Relaxed structures: ZrSnS3Se

In ZrSnS3Se, every Sn atom was replaced by V, Hf or W. Each began in the structure of ZrSnS3Se, and the atoms and the lattice relaxed within its symmetry.

ZrSnS3Se (P3m1), relaxed in r2SCAN+rVV10 (our DFT code):
{"group": "P3m1", "cell": {"a": 3.708, "c": 11.971}, "sites": [["S", "1a", 0, 0, 0.6221], ["S", "1c", "2/3", "1/3", 0.3836], ["S", "1c", "2/3", "1/3", 0.8712], ["Se", "1a", 0, 0, 0.1271], ["Sn", "1b", "1/3", "2/3", 0.9929], ["Zr", "1b", "1/3", "2/3", 0.5031]]}

ZrSnS3Se (P3m1), relaxed in rev-vdW-DF2 (VASP):
{"group": "P3m1", "cell": {"a": 3.709, "c": 11.865}, "sites": [["S", "1a", 0, 0, 0.6242], ["S", "1c", "2/3", "1/3", 0.3822], ["S", "1c", "2/3", "1/3", 0.8672], ["Se", "1a", 0, 0, 0.1306], ["Sn", "1b", "1/3", "2/3", 0.9924], ["Zr", "1b", "1/3", "2/3", 0.5035]]}

ZrSnS3Se (P3m1), relaxed in SCAN+rVV10 (VASP):
{"group": "P3m1", "cell": {"a": 3.709, "c": 11.956}, "sites": [["S", "1a", 0, 0, 0.6212], ["S", "1c", "2/3", "1/3", 0.3829], ["S", "1c", "2/3", "1/3", 0.8719], ["Se", "1a", 0, 0, 0.128], ["Sn", "1b", "1/3", "2/3", 0.9936], ["Zr", "1b", "1/3", "2/3", 0.5024]]}

ZrSnS3Se (P3m1), relaxed in optB88-vdW (CP2K):
{"group": "P3m1", "cell": {"a": 3.756, "c": 11.884}, "sites": [["S", "1a", 0, 0, 0.6244], ["S", "1c", "2/3", "1/3", 0.3839], ["S", "1c", "2/3", "1/3", 0.8653], ["Se", "1a", 0, 0, 0.1303], ["Sn", "1b", "1/3", "2/3", 0.9917], ["Zr", "1b", "1/3", "2/3", 0.5045]]}

ZrVS3Se (P3m1), spin-polarized, unstable to distortion according to a learned potential, relaxed in r2SCAN+rVV10 (our DFT code):
{"group": "P3m1", "cell": {"a": 3.533, "c": 11.73}, "sites": [["S", "1a", 0, 0, 0.6328], ["S", "1c", "2/3", "1/3", 0.3757], ["S", "1c", "2/3", "1/3", 0.8813], ["Se", "1a", 0, 0, 0.1192], ["V", "1b", "1/3", "2/3", 0.9867], ["Zr", "1b", "1/3", "2/3", 0.5043]]}

ZrVS3Se (P3m1), spin-polarized, unstable to distortion according to a learned potential, relaxed in rVV10 (our DFT code):
{"group": "P3m1", "cell": {"a": 3.561, "c": 11.693}, "sites": [["S", "1a", 0, 0, 0.6348], ["S", "1c", "2/3", "1/3", 0.3738], ["S", "1c", "2/3", "1/3", 0.8793], ["Se", "1a", 0, 0, 0.1212], ["V", "1b", "1/3", "2/3", 0.9864], ["Zr", "1b", "1/3", "2/3", 0.5044]]}

ZrVS3Se (P3m1), spin-polarized, unstable to distortion according to a learned potential, relaxed in rev-vdW-DF2 (VASP):
{"group": "P3m1", "cell": {"a": 3.502, "c": 11.593}, "sites": [["S", "1a", 0, 0, 0.6364], ["S", "1c", "2/3", "1/3", 0.3718], ["S", "1c", "2/3", "1/3", 0.8785], ["Se", "1a", 0, 0, 0.1219], ["V", "1b", "1/3", "2/3", 0.9873], ["Zr", "1b", "1/3", "2/3", 0.5042]]}

ZrVS3Se (P3m1), spin-polarized, unstable to distortion according to a learned potential, relaxed in SCAN+rVV10 (VASP):
{"group": "P3m1", "cell": {"a": 3.536, "c": 11.78}, "sites": [["S", "1a", 0, 0, 0.6346], ["S", "1c", "2/3", "1/3", 0.3792], ["S", "1c", "2/3", "1/3", 0.8801], ["Se", "1a", 0, 0, 0.1159], ["V", "1b", "1/3", "2/3", 0.9833], ["Zr", "1b", "1/3", "2/3", 0.5069]]}

ZrHfS3Se (P3m1), relaxed in r2SCAN+rVV10 (our DFT code):
{"group": "P3m1", "cell": {"a": 3.682, "c": 11.905}, "sites": [["Hf", "1b", "1/3", "2/3", 0.9915], ["S", "1a", 0, 0, 0.6233], ["S", "1c", "2/3", "1/3", 0.3815], ["S", "1c", "2/3", "1/3", 0.8747], ["Se", "1a", 0, 0, 0.1267], ["Zr", "1b", "1/3", "2/3", 0.5024]]}

ZrHfS3Se (P3m1), relaxed in rVV10 (our DFT code):
{"group": "P3m1", "cell": {"a": 3.716, "c": 11.857}, "sites": [["Hf", "1b", "1/3", "2/3", 0.9907], ["S", "1a", 0, 0, 0.6251], ["S", "1c", "2/3", "1/3", 0.3799], ["S", "1c", "2/3", "1/3", 0.8723], ["Se", "1a", 0, 0, 0.1295], ["Zr", "1b", "1/3", "2/3", 0.5025]]}

ZrHfS3Se (P3m1), relaxed in SCAN+rVV10 (VASP):
{"group": "P3m1", "cell": {"a": 3.674, "c": 11.89}, "sites": [["Hf", "1b", "1/3", "2/3", 0.991], ["S", "1a", 0, 0, 0.6239], ["S", "1c", "2/3", "1/3", 0.3816], ["S", "1c", "2/3", "1/3", 0.8751], ["Se", "1a", 0, 0, 0.1257], ["Zr", "1b", "1/3", "2/3", 0.5027]]}

ZrWS3Se (P3m1), unstable to distortion according to a learned potential, relaxed in r2SCAN+rVV10 (our DFT code):
{"group": "P3m1", "cell": {"a": 3.492, "c": 11.851}, "sites": [["S", "1a", 0, 0, 0.6328], ["S", "1c", "2/3", "1/3", 0.3745], ["S", "1c", "2/3", "1/3", 0.8735], ["Se", "1a", 0, 0, 0.1254], ["W", "1b", "1/3", "2/3", 0.99], ["Zr", "1b", "1/3", "2/3", 0.5039]]}

ZrWS3Se (P3m1), unstable to distortion according to a learned potential, relaxed in rVV10 (our DFT code):
{"group": "P3m1", "cell": {"a": 3.533, "c": 11.845}, "sites": [["S", "1a", 0, 0, 0.6339], ["S", "1c", "2/3", "1/3", 0.3732], ["S", "1c", "2/3", "1/3", 0.8713], ["Se", "1a", 0, 0, 0.1283], ["W", "1b", "1/3", "2/3", 0.9895], ["Zr", "1b", "1/3", "2/3", 0.5039]]}

ZrWS3Se (P3m1), unstable to distortion according to a learned potential, relaxed in rev-vdW-DF2 (VASP):
{"group": "P3m1", "cell": {"a": 3.471, "c": 11.744}, "sites": [["S", "1a", 0, 0, 0.6356], ["S", "1c", "2/3", "1/3", 0.3712], ["S", "1c", "2/3", "1/3", 0.8699], ["Se", "1a", 0, 0, 0.1296], ["W", "1b", "1/3", "2/3", 0.9899], ["Zr", "1b", "1/3", "2/3", 0.5037]]}

ZrWS3Se (P3m1), unstable to distortion according to a learned potential, relaxed in SCAN+rVV10 (VASP):
{"group": "P3m1", "cell": {"a": 3.485, "c": 11.859}, "sites": [["S", "1a", 0, 0, 0.6334], ["S", "1c", "2/3", "1/3", 0.3748], ["S", "1c", "2/3", "1/3", 0.8736], ["Se", "1a", 0, 0, 0.1244], ["W", "1b", "1/3", "2/3", 0.9893], ["Zr", "1b", "1/3", "2/3", 0.5044]]}

ZrWS3Se (P3m1), unstable to distortion according to a learned potential, relaxed in optB88-vdW (CP2K):
{"group": "P3m1", "cell": {"a": 3.512, "c": 11.902}, "sites": [["S", "1a", 0, 0, 0.634], ["S", "1c", "2/3", "1/3", 0.3741], ["S", "1c", "2/3", "1/3", 0.8719], ["Se", "1a", 0, 0, 0.1265], ["W", "1b", "1/3", "2/3", 0.989], ["Zr", "1b", "1/3", "2/3", 0.5043]]}

ZrVS3Se (P3m1), held on the lattice of ZrSnS3Se, spin-polarized, relaxed in r2SCAN+rVV10 (our DFT code):
{"group": "P3m1", "cell": {"a": 3.707, "c": 11.97}, "sites": [["S", "1a", 0, 0, 0.6237], ["S", "1c", "2/3", "1/3", 0.3843], ["S", "1c", "2/3", "1/3", 0.8919], ["Se", "1a", 0, 0, 0.112], ["V", "1b", "1/3", "2/3", 0.9844], ["Zr", "1b", "1/3", "2/3", 0.5038]]}

ZrVS3Se (P3m1), held on the lattice of ZrSnS3Se, spin-polarized, relaxed in rVV10 (our DFT code):
{"group": "P3m1", "cell": {"a": 3.764, "c": 11.851}, "sites": [["S", "1a", 0, 0, 0.6253], ["S", "1c", "2/3", "1/3", 0.3824], ["S", "1c", "2/3", "1/3", 0.8905], ["Se", "1a", 0, 0, 0.1138], ["V", "1b", "1/3", "2/3", 0.9841], ["Zr", "1b", "1/3", "2/3", 0.5038]]}

ZrVS3Se (P3m1), held on the lattice of ZrSnS3Se, spin-polarized, relaxed in rev-vdW-DF2 (VASP):
{"group": "P3m1", "cell": {"a": 3.71, "c": 11.86}, "sites": [["S", "1a", 0, 0, 0.6258], ["S", "1c", "2/3", "1/3", 0.3827], ["S", "1c", "2/3", "1/3", 0.8897], ["Se", "1a", 0, 0, 0.1126], ["V", "1b", "1/3", "2/3", 0.9851], ["Zr", "1b", "1/3", "2/3", 0.5042]]}
